Relaxed structures: Pd2Si

In Pd2Si, one Si atom in 9 (site 2 of 2) was replaced by Li, Ni or Sn. All runs used one cell of 27 atoms, in which the atoms and the lattice relaxed.

Pd2Si (P31m), relaxed in MS1 (VASP):
{"group": "P31m", "cell": {"a": 6.449, "c": 3.471}, "sites": [["Pd", "3c", 0, 0.2649, 0.4996], ["Pd", "3c", 0, 0.6063, 0.9996], ["Si", "1a", 0, 0, 0.9997], ["Si", "2b", "1/3", "2/3", 0.5013]]}

Li substituting for Si (site 2 of 2) in Pd2Si (P31m), 1 in 9, relaxed in PBEsol (our DFT code):
{"group": "R3", "cell": {"a": 11.251, "c": 10.263}, "sites": [["Li", "3a", 0, 0, 0.167], ["Pd", "9b", 0.0833, 0.5821, 0.8398], ["Pd", "9b", 0.0837, 0.5727, 0.1543], ["Pd", "9b", 0.0853, 0.8456, 0.839], ["Pd", "9b", 0.1808, 0.0654, 0.6602], ["Pd", "9b", 0.1865, 0.4493, 0.6698], ["Pd", "9b", 0.1923, 0.4518, 0.0012], ["Si", "3a", 0, 0, 0.4724], ["Si", "3a", 0, 0, 0.8543], ["Si", "9b", 0.0024, 0.6585, 0.3334], ["Si", "9b", 0.0025, 0.3298, 0.1711]]}

Li substituting for Si (site 2 of 2) in Pd2Si (P31m), 1 in 9, relaxed in r2SCAN (our DFT code):
{"group": "R3", "cell": {"a": 11.24, "c": 10.476}, "sites": [["Li", "3a", 0, 0, 0.8345], ["Pd", "9b", 0.083, 0.8334, 0.8398], ["Pd", "9b", 0.0842, 0.5731, 0.8216], ["Pd", "9b", 0.0846, 0.8448, 0.5053], ["Pd", "9b", 0.1818, 0.0661, 0.3268], ["Pd", "9b", 0.1841, 0.4476, 0.3358], ["Pd", "9b", 0.1901, 0.4499, 0.6686], ["Si", "3a", 0, 0, 0.1401], ["Si", "3a", 0, 0, 0.517], ["Si", "9b", 0.0022, 0.6587, 0.0003], ["Si", "9b", 0.0025, 0.3285, 0.838]]}

Li substituting for Si (site 2 of 2) in Pd2Si (P31m), 1 in 9, relaxed in HSE06 (our DFT code):
{"group": "R3", "cell": {"a": 11.252, "c": 10.379}, "sites": [["Li", "3a", 0, 0, 0.8325], ["Pd", "9b", 0.0829, 0.8434, 0.5053], ["Pd", "9b", 0.0834, 0.8343, 0.8383], ["Pd", "9b", 0.0888, 0.5771, 0.8244], ["Pd", "9b", 0.1841, 0.4469, 0.3344], ["Pd", "9b", 0.1877, 0.4495, 0.6677], ["Pd", "9b", 0.19, 0.0665, 0.3308], ["Si", "3a", 0, 0, 0.1442], ["Si", "3a", 0, 0, 0.5138], ["Si", "9b", 0.0011, 0.3296, 0.835], ["Si", "9b", 0.0026, 0.661, 0.0006]]}

Ni substituting for Si (site 2 of 2) in Pd2Si (P31m), 1 in 9, relaxed in PBEsol (our DFT code) (doubtful: the result may have an error that comes from the set-up or the analysis):
{"group": "R3", "cell": {"a": 11.15, "c": 10.487}, "sites": [["Ni", "3a", 0, 0, 0.8055], ["Pd", "9b", 0.0776, 0.848, 0.508], ["Pd", "9b", 0.083, 0.8334, 0.8273], ["Pd", "9b", 0.084, 0.8438, 0.159], ["Pd", "9b", 0.1739, 0.432, 0.337], ["Pd", "9b", 0.1946, 0.4622, 0.9966], ["Pd", "9b", 0.1969, 0.4614, 0.6581], ["Si", "3a", 0, 0, 0.151], ["Si", "3a", 0, 0, 0.5894], ["Si", "9b", 0.004, 0.3345, 0.8346], ["Si", "9b", 0.0087, 0.6679, 0.9974]]}

Ni substituting for Si (site 2 of 2) in Pd2Si (P31m), 1 in 9, relaxed in HSE06 (our DFT code) (doubtful: the result may have an error that comes from the set-up or the analysis):
{"group": "R3", "cell": {"a": 11.194, "c": 10.541}, "sites": [["Ni", "3a", 0, 0, 0.1326], ["Pd", "9b", 0.0766, 0.8482, 0.8417], ["Pd", "9b", 0.081, 0.8313, 0.161], ["Pd", "9b", 0.0834, 0.8444, 0.4931], ["Pd", "9b", 0.1721, 0.4307, 0.6698], ["Pd", "9b", 0.1907, 0.4571, 0.3299], ["Pd", "9b", 0.1948, 0.4594, 0.993], ["Si", "3a", 0, 0, 0.4777], ["Si", "3a", 0, 0, 0.9252], ["Si", "9b", 0.0001, 0.338, 0.8352], ["Si", "9b", 0.0087, 0.6674, 0.3313]]}

Sn substituting for Si (site 2 of 2) in Pd2Si (P31m), 1 in 9, relaxed in PBEsol (our DFT code):
{"group": "R3", "cell": {"a": 11.384, "c": 10.239}, "sites": [["Pd", "9b", 0.0755, 0.5755, 0.503], ["Pd", "9b", 0.0819, 0.845, 0.5096], ["Pd", "9b", 0.0883, 0.846, 0.1581], ["Pd", "9b", 0.1826, 0.4414, 0.3367], ["Pd", "9b", 0.1918, 0.0669, 0.3339], ["Pd", "9b", 0.1926, 0.4538, 0.664], ["Si", "3a", 0, 0, 0.152], ["Si", "3a", 0, 0, 0.5006], ["Si", "9b", 0.0007, 0.3351, 0.8337], ["Si", "9b", 0.0046, 0.6776, 0.3348], ["Sn", "3a", 0, 0, 0.8257]]}

Sn substituting for Si (site 2 of 2) in Pd2Si (P31m), 1 in 9, relaxed in MS1 (VASP):
{"group": "R3", "cell": {"a": 11.352, "c": 10.318}, "sites": [["Pd", "9b", 0.0757, 0.5759, 0.8359], ["Pd", "9b", 0.0819, 0.8443, 0.8417], ["Pd", "9b", 0.0875, 0.8458, 0.493], ["Pd", "9b", 0.183, 0.4423, 0.6693], ["Pd", "9b", 0.1919, 0.4536, 0.9978], ["Pd", "9b", 0.1942, 0.0673, 0.6679], ["Si", "3a", 0, 0, 0.4874], ["Si", "3a", 0, 0, 0.8318], ["Si", "9b", 0.0005, 0.3349, 0.1667], ["Si", "9b", 0.0039, 0.6763, 0.6681], ["Sn", "3a", 0, 0, 0.1598]]}

Sn substituting for Si (site 2 of 2) in Pd2Si (P31m), 1 in 9, relaxed in r2SCAN (our DFT code):
{"group": "R3", "cell": {"a": 11.398, "c": 10.405}, "sites": [["Pd", "9b", 0.0756, 0.5766, 0.8354], ["Pd", "9b", 0.0799, 0.8439, 0.8432], ["Pd", "9b", 0.0862, 0.8463, 0.4938], ["Pd", "9b", 0.1794, 0.4384, 0.6707], ["Pd", "9b", 0.191, 0.4532, 0.9968], ["Pd", "9b", 0.1975, 0.0675, 0.6695], ["Si", "3a", 0, 0, 0.4828], ["Si", "3a", 0, 0, 0.8258], ["Si", "9b", 0.0007, 0.3352, 0.1671], ["Si", "9b", 0.0032, 0.6766, 0.6687], ["Sn", "3a", 0, 0, 0.1557]]}

Sn substituting for Si (site 2 of 2) in Pd2Si (P31m), 1 in 9, relaxed in HSE06 (our DFT code):
{"group": "R3", "cell": {"a": 11.43, "c": 10.258}, "sites": [["Pd", "9b", 0.0761, 0.5773, 0.5015], ["Pd", "9b", 0.0793, 0.8443, 0.5106], ["Pd", "9b", 0.0857, 0.8464, 0.1604], ["Pd", "9b", 0.1792, 0.4383, 0.3377], ["Pd", "9b", 0.1911, 0.454, 0.663], ["Pd", "9b", 0.1981, 0.0673, 0.3363], ["Si", "3a", 0, 0, 0.1501], ["Si", "3a", 0, 0, 0.4915], ["Si", "9b", 0.0008, 0.3318, 0.1673], ["Si", "9b", 0.0033, 0.6773, 0.3355], ["Sn", "3a", 0, 0, 0.8215]]}
